Relaxed structures: Nb4WC2N3

In Nb4WC2N3, one C atom in 8 (site 1 of 2) was replaced by O or F. All runs used one cell of 40 atoms, in which the atoms and the lattice relaxed.

Nb4WC2N3 (P3m1), relaxed in r2SCAN:
{"group": "P3m1", "cell": {"a": 2.968, "c": 14.38}, "sites": [["C", "1c", "2/3", "1/3", 0.2024], ["C", "1c", "2/3", "1/3", 0.9967], ["N", "1c", "2/3", "1/3", 0.4055], ["N", "1c", "2/3", "1/3", 0.6049], ["N", "1c", "2/3", "1/3", 0.7898], ["Nb", "1a", 0, 0, 0.1005], ["Nb", "1a", 0, 0, 0.2993], ["Nb", "1a", 0, 0, 0.5006], ["Nb", "1a", 0, 0, 0.9011], ["W", "1a", 0, 0, 0.6992]]}

Nb4WC2N3 (P3m1), relaxed in PBEsol:
{"group": "P3m1", "cell": {"a": 2.949, "c": 14.284}, "sites": [["C", "1c", "2/3", "1/3", 0.2024], ["C", "1c", "2/3", "1/3", 0.9967], ["N", "1c", "2/3", "1/3", 0.4051], ["N", "1c", "2/3", "1/3", 0.6041], ["N", "1c", "2/3", "1/3", 0.7909], ["Nb", "1a", 0, 0, 0.1003], ["Nb", "1a", 0, 0, 0.2999], ["Nb", "1a", 0, 0, 0.5008], ["Nb", "1a", 0, 0, 0.9003], ["W", "1a", 0, 0, 0.6993]]}

Nb4WC2N3 (P3m1), relaxed in r2SCAN+rVV10:
{"group": "P3m1", "cell": {"a": 2.962, "c": 14.358}, "sites": [["C", "1c", "2/3", "1/3", 0.2024], ["C", "1c", "2/3", "1/3", 0.9967], ["N", "1c", "2/3", "1/3", 0.4055], ["N", "1c", "2/3", "1/3", 0.6048], ["N", "1c", "2/3", "1/3", 0.79], ["Nb", "1a", 0, 0, 0.1004], ["Nb", "1a", 0, 0, 0.2994], ["Nb", "1a", 0, 0, 0.5007], ["Nb", "1a", 0, 0, 0.9009], ["W", "1a", 0, 0, 0.6992]]}

Nb4WC2N3 (P3m1), relaxed in HSE06:
{"group": "P3m1", "cell": {"a": 2.95, "c": 14.295}, "sites": [["C", "1b", "1/3", "2/3", 0.2021], ["C", "1b", "1/3", "2/3", 0.997], ["N", "1b", "1/3", "2/3", 0.4054], ["N", "1b", "1/3", "2/3", 0.6048], ["N", "1b", "1/3", "2/3", 0.79], ["Nb", "1a", 0, 0, 0.1007], ["Nb", "1a", 0, 0, 0.2992], ["Nb", "1a", 0, 0, 0.5004], ["Nb", "1a", 0, 0, 0.9012], ["W", "1a", 0, 0, 0.6992]]}

Nb4WC2N3 (P3m1), relaxed in HSE03:
{"group": "P3m1", "cell": {"a": 2.952, "c": 14.299}, "sites": [["C", "1b", "1/3", "2/3", 0.2022], ["C", "1b", "1/3", "2/3", 0.9969], ["N", "1b", "1/3", "2/3", 0.4054], ["N", "1b", "1/3", "2/3", 0.6047], ["N", "1b", "1/3", "2/3", 0.7901], ["Nb", "1a", 0, 0, 0.1006], ["Nb", "1a", 0, 0, 0.2993], ["Nb", "1a", 0, 0, 0.5005], ["Nb", "1a", 0, 0, 0.9011], ["W", "1a", 0, 0, 0.6992]]}

O substituting for C (site 1 of 2) in Nb4WC2N3 (P3m1), 1 in 8, relaxed in r2SCAN:
{"group": "P3m1", "cell": {"a": 5.926, "c": 14.385}, "sites": [["C", "1a", 0, 0, 0.7986], ["C", "3d", 0.0007, 0.5003, 0.0043], ["C", "3d", 0.0024, 0.5012, 0.7981], ["N", "1a", 0, 0, 0.209], ["N", "1a", 0, 0, 0.395], ["N", "1a", 0, 0, 0.5943], ["N", "3d", 0.0022, 0.5011, 0.2088], ["N", "3d", 0.5001, 0.0002, 0.3949], ["N", "3d", 0.5002, 0.0004, 0.5943], ["Nb", "1c", "2/3", "1/3", 0.1003], ["Nb", "1c", "2/3", "1/3", 0.4992], ["Nb", "1c", "2/3", "1/3", 0.7005], ["Nb", "1c", "2/3", "1/3", 0.8999], ["Nb", "3d", 0.1667, 0.3333, 0.4992], ["Nb", "3d", 0.1667, 0.3333, 0.7005], ["Nb", "3d", 0.1684, 0.3369, 0.101], ["Nb", "3d", 0.1686, 0.3373, 0.8979], ["O", "1a", 0, 0, 0.0035], ["W", "1c", "2/3", "1/3", 0.3007], ["W", "3d", 0.1665, 0.3331, 0.3008]]}

O substituting for C (site 1 of 2) in Nb4WC2N3 (P3m1), 1 in 8, relaxed in PBEsol:
{"group": "P3m1", "cell": {"a": 5.889, "c": 14.291}, "sites": [["C", "1a", 0, 0, 0.7985], ["C", "3d", 0.001, 0.5005, 0.0039], ["C", "3d", 0.0024, 0.5012, 0.7982], ["N", "1a", 0, 0, 0.2081], ["N", "1a", 0, 0, 0.3958], ["N", "1a", 0, 0, 0.5948], ["N", "3d", 0.0022, 0.5011, 0.2078], ["N", "3d", 0.5001, 0.0003, 0.3956], ["N", "3d", 0.5003, 0.0005, 0.5948], ["Nb", "1c", "2/3", "1/3", 0.1008], ["Nb", "1c", "2/3", "1/3", 0.4991], ["Nb", "1c", "2/3", "1/3", 0.7001], ["Nb", "1c", "2/3", "1/3", 0.9], ["Nb", "3d", 0.1667, 0.3333, 0.7], ["Nb", "3d", 0.1667, 0.3333, 0.4991], ["Nb", "3d", 0.1683, 0.3365, 0.1013], ["Nb", "3d", 0.1683, 0.3366, 0.8982], ["O", "1a", 0, 0, 0.0035], ["W", "1c", "2/3", "1/3", 0.3006], ["W", "3d", 0.1665, 0.333, 0.3007]]}

O substituting for C (site 1 of 2) in Nb4WC2N3 (P3m1), 1 in 8, relaxed in r2SCAN+rVV10:
{"group": "P3m1", "cell": {"a": 5.914, "c": 14.363}, "sites": [["C", "1a", 0, 0, 0.7986], ["C", "3d", 0.0006, 0.5003, 0.0043], ["C", "3d", 0.0023, 0.5012, 0.7982], ["N", "1a", 0, 0, 0.2088], ["N", "1a", 0, 0, 0.3951], ["N", "1a", 0, 0, 0.5943], ["N", "3d", 0.0022, 0.5011, 0.2087], ["N", "3d", 0.5001, 0.0002, 0.395], ["N", "3d", 0.5002, 0.0004, 0.5944], ["Nb", "1c", "2/3", "1/3", 0.1005], ["Nb", "1c", "2/3", "1/3", 0.4991], ["Nb", "1c", "2/3", "1/3", 0.7004], ["Nb", "1c", "2/3", "1/3", 0.8999], ["Nb", "3d", 0.1667, 0.3333, 0.7004], ["Nb", "3d", 0.1667, 0.3333, 0.4991], ["Nb", "3d", 0.1684, 0.3367, 0.1011], ["Nb", "3d", 0.1685, 0.3371, 0.898], ["O", "1a", 0, 0, 0.0034], ["W", "1c", "2/3", "1/3", 0.3007], ["W", "3d", 0.1665, 0.3331, 0.3007]]}

O substituting for C (site 1 of 2) in Nb4WC2N3 (P3m1), 1 in 8, relaxed in HSE06:
{"group": "P3m1", "cell": {"a": 5.891, "c": 14.3}, "sites": [["C", "1a", 0, 0, 0.7987], ["C", "3d", 0.0007, 0.5003, 0.0041], ["C", "3d", 0.0026, 0.5013, 0.7983], ["N", "1a", 0, 0, 0.2087], ["N", "1a", 0, 0, 0.3953], ["N", "1a", 0, 0, 0.5943], ["N", "3d", 0.0022, 0.5011, 0.2085], ["N", "3d", 0.5001, 0.0002, 0.3952], ["N", "3d", 0.5002, 0.0004, 0.5943], ["Nb", "1c", "2/3", "1/3", 0.1003], ["Nb", "1c", "2/3", "1/3", 0.4993], ["Nb", "1c", "2/3", "1/3", 0.7005], ["Nb", "1c", "2/3", "1/3", 0.8998], ["Nb", "3d", 0.1667, 0.3333, 0.4993], ["Nb", "3d", 0.1667, 0.3334, 0.7005], ["Nb", "3d", 0.1683, 0.3367, 0.1009], ["Nb", "3d", 0.1689, 0.3377, 0.8978], ["O", "1a", 0, 0, 0.0036], ["W", "1c", "2/3", "1/3", 0.3007], ["W", "3d", 0.1665, 0.3331, 0.3007]]}

O substituting for C (site 1 of 2) in Nb4WC2N3 (P3m1), 1 in 8, relaxed in HSE03:
{"group": "P3m1", "cell": {"a": 5.895, "c": 14.303}, "sites": [["C", "1a", 0, 0, 0.7987], ["C", "3d", 0.0007, 0.5003, 0.0041], ["C", "3d", 0.0025, 0.5013, 0.7982], ["N", "1a", 0, 0, 0.2086], ["N", "1a", 0, 0, 0.3953], ["N", "1a", 0, 0, 0.5944], ["N", "3d", 0.0022, 0.5011, 0.2085], ["N", "3d", 0.5001, 0.0002, 0.3952], ["N", "3d", 0.5002, 0.0004, 0.5944], ["Nb", "1c", "2/3", "1/3", 0.1003], ["Nb", "1c", "2/3", "1/3", 0.4993], ["Nb", "1c", "2/3", "1/3", 0.7005], ["Nb", "1c", "2/3", "1/3", 0.8998], ["Nb", "3d", 0.1667, 0.3333, 0.4993], ["Nb", "3d", 0.1667, 0.3334, 0.7005], ["Nb", "3d", 0.1684, 0.3367, 0.1009], ["Nb", "3d", 0.1688, 0.3375, 0.8979], ["O", "1a", 0, 0, 0.0035], ["W", "1c", "2/3", "1/3", 0.3007], ["W", "3d", 0.1665, 0.3331, 0.3007]]}

F substituting for C (site 1 of 2) in Nb4WC2N3 (P3m1), 1 in 8, relaxed in r2SCAN:
{"group": "P3m1", "cell": {"a": 5.931, "c": 14.441}, "sites": [["C", "1a", 0, 0, 0.7983], ["C", "3d", 0.0026, 0.5013, 0.7971], ["C", "3d", 0.003, 0.5015, 0.0052], ["F", "1a", 0, 0, 0.0024], ["N", "1a", 0, 0, 0.2093], ["N", "1a", 0, 0, 0.3955], ["N", "1a", 0, 0, 0.5938], ["N", "3d", 0.0018, 0.5009, 0.2097], ["N", "3d", 0.5002, 0.0003, 0.3953], ["N", "3d", 0.5004, 0.0007, 0.5939], ["Nb", "1c", "2/3", "1/3", 0.1011], ["Nb", "1c", "2/3", "1/3", 0.499], ["Nb", "1c", "2/3", "1/3", 0.6995], ["Nb", "1c", "2/3", "1/3", 0.9003], ["Nb", "3d", 0.1665, 0.333, 0.6993], ["Nb", "3d", 0.1667, 0.3334, 0.499], ["Nb", "3d", 0.1714, 0.3428, 0.895], ["Nb", "3d", 0.1719, 0.3438, 0.1038], ["W", "1c", "2/3", "1/3", 0.3015], ["W", "3d", 0.1663, 0.3326, 0.3016]]}

F substituting for C (site 1 of 2) in Nb4WC2N3 (P3m1), 1 in 8, relaxed in PBEsol:
{"group": "P3m1", "cell": {"a": 5.894, "c": 14.343}, "sites": [["C", "1a", 0, 0, 0.7982], ["C", "3d", 0.0027, 0.5013, 0.7972], ["C", "3d", 0.0035, 0.5018, 0.0046], ["F", "1a", 0, 0, 0.0023], ["N", "1a", 0, 0, 0.2082], ["N", "1a", 0, 0, 0.3963], ["N", "1a", 0, 0, 0.5945], ["N", "3d", 0.0016, 0.5008, 0.2086], ["N", "3d", 0.5001, 0.0003, 0.3961], ["N", "3d", 0.5004, 0.0009, 0.5945], ["Nb", "1c", "2/3", "1/3", 0.1015], ["Nb", "1c", "2/3", "1/3", 0.499], ["Nb", "1c", "2/3", "1/3", 0.6991], ["Nb", "1c", "2/3", "1/3", 0.9003], ["Nb", "3d", 0.1665, 0.333, 0.6989], ["Nb", "3d", 0.1667, 0.3334, 0.4989], ["Nb", "3d", 0.1712, 0.3423, 0.8954], ["Nb", "3d", 0.1716, 0.3431, 0.104], ["W", "1c", "2/3", "1/3", 0.3014], ["W", "3d", 0.1662, 0.3324, 0.3015]]}

F substituting for C (site 1 of 2) in Nb4WC2N3 (P3m1), 1 in 8, relaxed in r2SCAN+rVV10:
{"group": "P3m1", "cell": {"a": 5.919, "c": 14.419}, "sites": [["C", "1a", 0, 0, 0.7984], ["C", "3d", 0.0025, 0.5012, 0.7971], ["C", "3d", 0.0029, 0.5015, 0.0051], ["F", "1a", 0, 0, 0.0023], ["N", "1a", 0, 0, 0.209], ["N", "1a", 0, 0, 0.3955], ["N", "1a", 0, 0, 0.5939], ["N", "3d", 0.0017, 0.5009, 0.2095], ["N", "3d", 0.5001, 0.0003, 0.3954], ["N", "3d", 0.5003, 0.0007, 0.5939], ["Nb", "1c", "2/3", "1/3", 0.1012], ["Nb", "1c", "2/3", "1/3", 0.499], ["Nb", "1c", "2/3", "1/3", 0.6995], ["Nb", "1c", "2/3", "1/3", 0.9003], ["Nb", "3d", 0.1665, 0.333, 0.6992], ["Nb", "3d", 0.1667, 0.3334, 0.4989], ["Nb", "3d", 0.1712, 0.3425, 0.8952], ["Nb", "3d", 0.1717, 0.3434, 0.1038], ["W", "1c", "2/3", "1/3", 0.3015], ["W", "3d", 0.1663, 0.3326, 0.3016]]}

F substituting for C (site 1 of 2) in Nb4WC2N3 (P3m1), 1 in 8, relaxed in HSE06:
{"group": "P3m1", "cell": {"a": 5.898, "c": 14.355}, "sites": [["C", "1a", 0, 0, 0.7983], ["C", "3d", 0.0026, 0.5013, 0.7972], ["C", "3d", 0.0031, 0.5016, 0.0052], ["F", "1a", 0, 0, 0.0028], ["N", "1a", 0, 0, 0.2091], ["N", "1a", 0, 0, 0.3957], ["N", "1a", 0, 0, 0.5938], ["N", "3d", 0.0019, 0.501, 0.2093], ["N", "3d", 0.5002, 0.0003, 0.3956], ["N", "3d", 0.5003, 0.0007, 0.5938], ["Nb", "1c", "2/3", "1/3", 0.101], ["Nb", "1c", "2/3", "1/3", 0.4992], ["Nb", "1c", "2/3", "1/3", 0.6995], ["Nb", "1c", "2/3", "1/3", 0.9001], ["Nb", "3d", 0.1665, 0.333, 0.6993], ["Nb", "3d", 0.1667, 0.3334, 0.4991], ["Nb", "3d", 0.1715, 0.3429, 0.8949], ["Nb", "3d", 0.1718, 0.3437, 0.1037], ["W", "1c", "2/3", "1/3", 0.3015], ["W", "3d", 0.1663, 0.3326, 0.3016]]}

F substituting for C (site 1 of 2) in Nb4WC2N3 (P3m1), 1 in 8, relaxed in HSE03:
{"group": "P3m1", "cell": {"a": 5.902, "c": 14.358}, "sites": [["C", "1a", 0, 0, 0.7983], ["C", "3d", 0.0026, 0.5013, 0.7971], ["C", "3d", 0.0031, 0.5016, 0.0051], ["F", "1a", 0, 0, 0.0027], ["N", "1a", 0, 0, 0.209], ["N", "1a", 0, 0, 0.3958], ["N", "1a", 0, 0, 0.5939], ["N", "3d", 0.0019, 0.5009, 0.2093], ["N", "3d", 0.5002, 0.0003, 0.3956], ["N", "3d", 0.5004, 0.0007, 0.5939], ["Nb", "1c", "2/3", "1/3", 0.1011], ["Nb", "1c", "2/3", "1/3", 0.4992], ["Nb", "1c", "2/3", "1/3", 0.6995], ["Nb", "1c", "2/3", "1/3", 0.9002], ["Nb", "3d", 0.1665, 0.333, 0.6992], ["Nb", "3d", 0.1667, 0.3334, 0.4991], ["Nb", "3d", 0.1715, 0.343, 0.8949], ["Nb", "3d", 0.1719, 0.3437, 0.1038], ["W", "1c", "2/3", "1/3", 0.3015], ["W", "3d", 0.1663, 0.3326, 0.3016]]}
